Relaxed structures: BiRuO3

Biaxial strain was applied to BiRuO3 in the (0001) plane. Positive strain is tensile. The atoms and the rest of the lattice relaxed, so that the only stress is the imposed one.

BiRuO3 (R3c), -3% biaxial strain in the (0001) plane, relaxed in PBEsol (Quantum ESPRESSO):
{"group": "R3c", "cell": {"a": 5.562, "c": 13.022}, "sites": [["Bi", "6a", 0, 0, 0.0201], ["O", "18b", 0.0318, 0.4285, 0.0425], ["Ru", "6a", 0, 0, 0.2755]]}

BiRuO3 (R3c), -1.5% biaxial strain in the (0001) plane, relaxed in PBEsol (Quantum ESPRESSO):
{"group": "R3c", "cell": {"a": 5.648, "c": 12.643}, "sites": [["Bi", "6a", 0, 0, 0.0242], ["O", "18b", 0.0334, 0.427, 0.042], ["Ru", "6a", 0, 0, 0.273]]}

BiRuO3 (R3c), +1.5% biaxial strain in the (0001) plane, relaxed in PBEsol (Quantum ESPRESSO):
{"group": "R3c", "cell": {"a": 5.82, "c": 12.22}, "sites": [["Bi", "6a", 0, 0, 0.026], ["O", "18b", 0.0315, 0.4231, 0.0417], ["Ru", "6a", 0, 0, 0.2721]]}

BiRuO3 (R3c), +3% biaxial strain in the (0001) plane, relaxed in PBEsol (Quantum ESPRESSO):
{"group": "R3c", "cell": {"a": 5.906, "c": 12.051}, "sites": [["Bi", "6a", 0, 0, 0.026], ["O", "18b", 0.0298, 0.4213, 0.0416], ["Ru", "6a", 0, 0, 0.2722]]}

BiRuO3 (R3c), +3% biaxial strain in the (0001) plane, other dimensions held, relaxed in PBEsol (Quantum ESPRESSO):
{"group": "R3c", "cell": {"a": 5.906, "c": 12.41}, "sites": [["Bi", "6a", 0, 0, 0.0223], ["O", "18b", 0.0304, 0.4237, 0.0424], ["Ru", "6a", 0, 0, 0.2736]]}
